Relaxed structures from a DFT study of Ta on Al's site in AlN (P63mc)

They can include metastable forms and reference structures, such as a clean host or a free molecule. Learned potentials proposed many of the starting structures, and made any amorphous part.

A periodic cell (Al31N32Ta, charge -3, net moment 1 μB), relaxed in DD-RSH-CAM:
64
Lattice="7.7677 2.6908 -4.9791 -1.5535 8.0724 -4.9791 7.7677 2.6908 4.9791" pbc="T T T"
N 4.657 9.814 -8.042
N 7.774 9.809 -8.026
Al 6.221 8.929 -7.446
Al 3.086 8.956 -7.448
N 3.154 8.959 -5.552
N 6.203 9.02 -5.559
N 9.359 8.987 -5.552
N 10.878 11.618 -5.552
N 4.651 6.284 -5.535
N 7.738 6.518 -5.455
Ta 7.844 4.44 -5.391
Al 3.101 7.179 -4.957
Al 4.67 9.911 -4.973
Al 7.782 9.886 -4.978
Al 4.573 4.48 -4.929
Al 0.037 7.098 -4.929
Al 9.335 7.22 -4.94
Al 6.175 7.253 -4.929
Al 10.89 9.857 -4.944
Al 12.397 12.523 -4.94
N 1.536 4.479 -3.084
N 3.089 7.186 -3.059
N 9.365 7.206 -3.063
N 12.458 7.169 -3.067
N 14.002 9.844 -3.066
N 4.657 9.884 -3.085
N 7.79 9.879 -3.091
N 4.577 4.504 -3.046
N 10.928 4.509 -3.047
N 6.156 7.239 -3.046
N 10.899 9.852 -3.047
N 7.755 4.493 -2.864
Al 6.159 3.568 -2.574
Al 9.353 3.569 -2.566
Al 7.757 6.336 -2.574
Al 3.027 3.535 -2.45
Al 1.551 6.242 -2.461
Al 4.644 6.288 -2.464
Al 10.913 6.293 -2.467
Al 12.481 8.939 -2.463
Al 3.137 8.99 -2.461
Al 9.322 8.994 -2.469
Al 6.22 9.065 -2.45
N 6.113 3.546 -0.708
N 9.398 3.543 -0.694
N 7.753 6.386 -0.708
N 4.665 6.276 -0.568
N 10.825 6.262 -0.58
N 9.354 8.934 -0.573
N 3.102 3.589 -0.549
N 13.758 6.184 -0.477
N 6.211 8.973 -0.549
N 1.793 0.758 -0.42
Al 7.75 4.495 -0.407
Al 3.193 1.8 0.05
Al 4.682 4.476 0.022
Al 10.864 4.462 0.001
Al 9.287 7.144 0.006
Al 6.232 7.161 0.022
N 7.72 4.513 1.365
N 10.876 4.46 1.888
Al 6.419 3.654 2.499
Al 9.102 3.715 2.459
Al 7.814 6.067 2.5

A periodic cell (Al31N32Ta, charge -4), relaxed in DD-RSH-CAM:
64
Lattice="7.7677 2.6908 -4.9791 -1.5535 8.0724 -4.9791 7.7677 2.6908 4.9791" pbc="T T T"
N 4.661 9.787 -8.024
N 7.768 9.801 -8.033
Al 3.092 8.944 -7.438
Al 6.227 8.919 -7.442
N 6.205 9.027 -5.554
N 4.645 6.287 -5.513
N 3.156 8.959 -5.546
N 9.368 8.988 -5.549
N 10.882 11.61 -5.549
Ta 7.766 4.485 -5.445
N 7.752 6.545 -5.337
Al 4.67 9.927 -4.974
Al 7.788 9.893 -4.977
Al 4.56 4.479 -4.909
Al 0.037 7.11 -4.936
Al 3.093 7.183 -4.95
Al 9.356 7.227 -4.92
Al 6.168 7.265 -4.909
Al 10.897 9.853 -4.931
Al 12.4 12.501 -4.92
N 1.513 4.481 -3.091
N 10.932 4.517 -3.054
N 3.076 7.193 -3.054
N 12.453 7.159 -3.089
N 4.644 9.903 -3.092
N 7.805 9.87 -3.092
N 14.008 9.854 -3.088
N 4.544 4.514 -3.03
N 9.39 7.216 -3.044
N 6.131 7.262 -3.03
N 10.921 9.84 -3.034
N 7.753 4.493 -2.851
Al 6.143 3.562 -2.616
Al 9.361 3.565 -2.604
Al 7.754 6.354 -2.616
Al 1.541 6.235 -2.461
Al 4.63 6.297 -2.456
Al 10.925 6.293 -2.463
Al 3.139 9.002 -2.461
Al 9.336 8.996 -2.458
Al 2.986 3.522 -2.443
Al 12.535 8.908 -2.44
Al 6.211 9.107 -2.443
N 6.107 3.545 -0.742
N 9.428 3.526 -0.739
N 7.75 6.392 -0.742
N 4.666 6.275 -0.566
N 10.82 6.258 -0.575
N 9.354 8.931 -0.567
N 3.102 3.587 -0.547
Al 7.768 4.484 -0.478
N 6.212 8.974 -0.547
N 1.794 0.758 -0.413
N 13.742 6.158 -0.36
Al 3.182 1.794 0.043
Al 4.686 4.469 0.007
Al 10.862 4.454 0.002
Al 9.273 7.137 0.005
Al 6.24 7.161 0.007
N 7.784 4.476 1.282
N 10.89 4.451 1.887
Al 6.458 3.727 2.48
Al 9.099 3.716 2.488
Al 7.769 5.997 2.481

A periodic cell (Al31N32Ta, charge -2), relaxed in DD-RSH-CAM:
64
Lattice="7.7677 2.6908 -4.9791 -1.5535 8.0724 -4.9791 7.7677 2.6908 4.9791" pbc="T T T"
N 4.66 9.847 -8.036
N 7.772 9.848 -8.036
Al 6.217 8.96 -7.455
Al 3.109 8.963 -7.447
N 7.762 6.586 -5.564
N 3.158 8.969 -5.556
N 6.2 9.019 -5.566
N 9.36 9 -5.559
N 10.867 11.61 -5.559
Ta 7.768 4.483 -5.539
N 4.662 6.277 -5.533
Al 3.103 7.178 -4.969
Al 4.673 9.902 -4.976
Al 7.779 9.871 -4.992
Al 4.587 4.469 -4.935
Al 0.039 7.13 -4.946
Al 6.191 7.246 -4.936
Al 9.34 7.226 -4.942
Al 10.888 9.858 -4.946
Al 12.392 12.514 -4.941
N 1.547 4.488 -3.092
N 7.757 4.491 -3.121
N 10.893 4.49 -3.057
N 3.099 7.181 -3.074
N 9.338 7.186 -3.057
N 12.418 7.178 -3.1
N 7.786 9.847 -3.105
N 4.655 9.872 -3.092
N 13.973 9.876 -3.1
N 4.618 4.491 -3.046
N 6.188 7.21 -3.047
N 10.895 9.855 -3.045
Al 3.06 3.559 -2.468
Al 6.223 3.602 -2.542
Al 9.295 3.603 -2.539
Al 1.556 6.265 -2.472
Al 4.651 6.284 -2.479
Al 7.76 6.264 -2.542
Al 10.885 6.281 -2.476
Al 12.476 8.942 -2.457
Al 3.121 8.975 -2.472
Al 6.215 9.026 -2.467
Al 9.328 8.971 -2.469
Al -0.012 3.578 -2.448
N 1.82 0.743 -0.614
N 3.101 3.58 -0.568
N 6.201 3.598 -0.626
N 9.331 3.582 -0.629
N 13.71 6.128 -0.582
N 4.659 6.279 -0.584
N 7.752 6.285 -0.627
N 10.824 6.265 -0.587
N 9.346 8.925 -0.577
N 6.217 8.978 -0.568
Al 3.166 1.782 0.033
Al 4.666 4.483 -0.005
Al 7.77 4.484 -0.03
Al 10.876 4.473 -0.013
Al 9.296 7.147 0.003
Al 6.217 7.171 -0.006
N 7.788 4.476 1.821
N 10.9 4.479 1.874
Al 6.219 3.604 2.534
Al 9.335 3.579 2.503

A periodic cell (Al31N32Ta, charge -4, net moment 2 μB), relaxed in DD-RSH-CAM:
64
Lattice="7.7677 2.6908 -4.9791 -1.5535 8.0724 -4.9791 7.7677 2.6908 4.9791" pbc="T T T"
N 4.655 9.81 -8.04
N 7.77 9.802 -8.024
Al 6.215 8.927 -7.437
Al 3.082 8.96 -7.434
N 6.171 9.047 -5.554
N 10.884 11.61 -5.559
N 4.618 6.298 -5.533
N 7.66 6.61 -5.527
N 3.126 8.988 -5.542
N 9.361 8.954 -5.544
Ta 7.926 4.501 -5.346
Al 9.321 7.097 -4.962
Al 3.067 7.201 -4.961
Al 4.641 9.933 -4.961
Al 7.783 9.864 -4.979
Al 4.58 4.483 -4.934
Al 6.128 7.278 -4.934
Al 10.883 9.843 -4.947
Al 12.398 12.527 -4.941
N 1.544 4.492 -3.102
N 4.577 4.508 -3.056
N 3.084 7.189 -3.058
N 6.154 7.231 -3.05
N 9.362 7.202 -3.066
N 13.993 9.849 -3.077
N 4.66 9.896 -3.069
N 7.783 9.872 -3.097
N 10.925 4.506 -3.047
N 12.471 7.178 -3.048
N 10.894 9.855 -3.047
N 7.745 4.476 -2.845
Al 6.151 3.567 -2.573
Al 9.354 3.572 -2.569
Al 7.765 6.321 -2.58
Al 4.638 6.284 -2.464
Al 10.913 6.29 -2.478
Al 12.477 8.949 -2.457
Al 3.135 8.995 -2.47
Al 9.315 8.987 -2.48
Al 6.22 9.059 -2.454
Al 3.018 3.53 -2.44
Al 1.55 6.237 -2.447
N 9.406 3.53 -0.695
N 6.135 3.562 -0.704
N 7.754 6.377 -0.71
N 3.192 3.645 -0.567
N 4.674 6.287 -0.569
N 10.832 6.251 -0.589
N 9.36 8.902 -0.583
N 6.206 8.958 -0.554
N 1.829 0.645 -0.495
Al 7.765 4.485 -0.394
N 13.769 6.188 -0.449
Al 3.074 1.846 0.03
Al 4.719 4.495 0.035
Al 10.874 4.453 -0.005
Al 9.297 7.13 -0.001
Al 6.234 7.16 0.02
Al 7.809 9.74 0.048
N 7.736 4.516 1.381
N 10.893 4.461 1.871
Al 9.131 3.731 2.501
Al 7.838 6.076 2.522
Al 6.452 3.676 2.556

A periodic cell (Al31N32Ta, charge -3, net moment 3 μB), relaxed in DD-RSH-CAM:
64
Lattice="7.7677 2.6908 -4.9791 -1.5535 8.0724 -4.9791 7.7677 2.6908 4.9791" pbc="T T T"
N 4.657 9.818 -8.035
N 7.773 9.821 -8.043
Al 6.223 8.934 -7.435
Al 3.09 8.958 -7.438
N 4.592 6.318 -5.562
N 6.201 8.996 -5.551
N 9.368 9.002 -5.553
N 10.869 11.603 -5.553
N 7.826 6.604 -5.535
N 3.128 8.975 -5.547
Ta 7.674 4.537 -5.296
Al 4.669 4.509 -4.951
Al 0.015 7.136 -4.952
Al 3.077 7.193 -4.957
Al 6.198 7.156 -4.952
Al 4.671 9.895 -4.965
Al 7.779 9.865 -4.969
Al 10.891 9.857 -4.95
Al 9.381 7.246 -4.938
Al 12.396 12.469 -4.938
N 1.531 4.462 -3.077
N 4.604 4.496 -3.053
N 10.917 4.502 -3.064
N 3.091 7.185 -3.059
N 6.176 7.218 -3.053
N 9.361 7.203 -3.056
N 12.435 7.178 -3.089
N 4.669 9.897 -3.078
N 7.777 9.874 -3.069
N 10.887 9.859 -3.055
N 13.983 9.859 -3.088
N 7.784 4.476 -2.797
Al 3.062 3.567 -2.476
Al 6.177 3.572 -2.545
Al 9.37 3.56 -2.53
Al 1.547 6.238 -2.464
Al 4.653 6.283 -2.479
Al 7.763 6.318 -2.545
Al 10.91 6.288 -2.456
Al 12.468 8.946 -2.465
Al 3.14 8.995 -2.464
Al 6.209 9.019 -2.477
Al 9.322 8.989 -2.46
N 6.135 3.548 -0.674
N 9.424 3.528 -0.668
N 7.762 6.367 -0.674
N 3.112 3.592 -0.572
N 13.728 6.065 -0.554
N 4.668 6.274 -0.581
N 10.844 6.276 -0.571
N 9.327 8.948 -0.568
N 6.213 8.963 -0.572
N 1.711 0.806 -0.512
Al 7.787 4.474 -0.376
Al 3.148 1.8 0.027
Al 4.68 4.474 0.007
Al 10.881 4.475 0.01
Al 6.233 7.164 0.007
Al 9.302 7.152 0.014
N 7.796 4.47 1.421
N 10.873 4.473 1.91
Al 6.365 3.713 2.502
Al 9.171 3.674 2.477
Al 7.734 6.086 2.502

A periodic cell (Al31N32Ta, charge -1, net moment 1 μB), relaxed in DD-RSH-CAM:
64
Lattice="7.7677 2.6908 -4.9791 -1.5535 8.0724 -4.9791 7.7677 2.6908 4.9791" pbc="T T T"
N 4.66 9.862 -8.041
N 7.774 9.852 -8.027
Al 3.114 8.971 -7.452
Al 6.211 8.969 -7.455
N 7.731 6.564 -5.599
N 3.143 8.967 -5.558
N 6.195 9.016 -5.564
N 9.347 8.994 -5.559
N 10.869 11.623 -5.562
N 4.663 6.273 -5.549
Ta 7.839 4.523 -5.409
Al 3.105 7.172 -4.973
Al 4.661 9.892 -4.975
Al 7.772 9.867 -4.985
Al 10.879 9.864 -4.955
Al 4.605 4.467 -4.944
Al 0.038 7.107 -4.939
Al 6.17 7.249 -4.938
Al 9.326 7.218 -4.946
Al 12.396 12.53 -4.949
N 1.563 4.498 -3.095
N 4.632 4.484 -3.051
N 7.767 4.49 -3.075
N 10.888 4.481 -3.053
N 3.105 7.175 -3.078
N 9.318 7.186 -3.06
N 12.407 7.186 -3.089
N 4.658 9.858 -3.085
N 7.774 9.858 -3.096
N 10.879 9.866 -3.055
N 13.971 9.875 -3.092
N 6.197 7.194 -3.047
Al 0.018 3.628 -2.484
Al 3.074 3.566 -2.465
Al 6.226 3.604 -2.515
Al 9.3 3.602 -2.502
Al 1.563 6.275 -2.472
Al 4.653 6.277 -2.479
Al 7.762 6.259 -2.505
Al 10.866 6.279 -2.482
Al 3.116 8.961 -2.474
Al 6.218 8.994 -2.474
Al 9.32 8.972 -2.474
Al 12.443 8.963 -2.474
N 1.788 0.726 -0.627
N 3.093 3.578 -0.566
N 6.197 3.598 -0.593
N 9.319 3.588 -0.583
N 13.772 6.165 -0.613
N 4.653 6.279 -0.584
N 7.752 6.279 -0.583
N 10.839 6.266 -0.592
N 9.346 8.926 -0.582
N 6.214 8.977 -0.573
Al 3.152 1.778 0.035
Al 4.653 4.488 0
Al 7.757 4.482 0.013
Al 10.881 4.478 -0.012
Al 6.204 7.175 -0.001
Al 9.313 7.152 -0.002
N 7.746 4.473 1.932
N 10.903 4.486 1.876
Al 6.167 3.568 2.506
Al 9.37 3.587 2.486
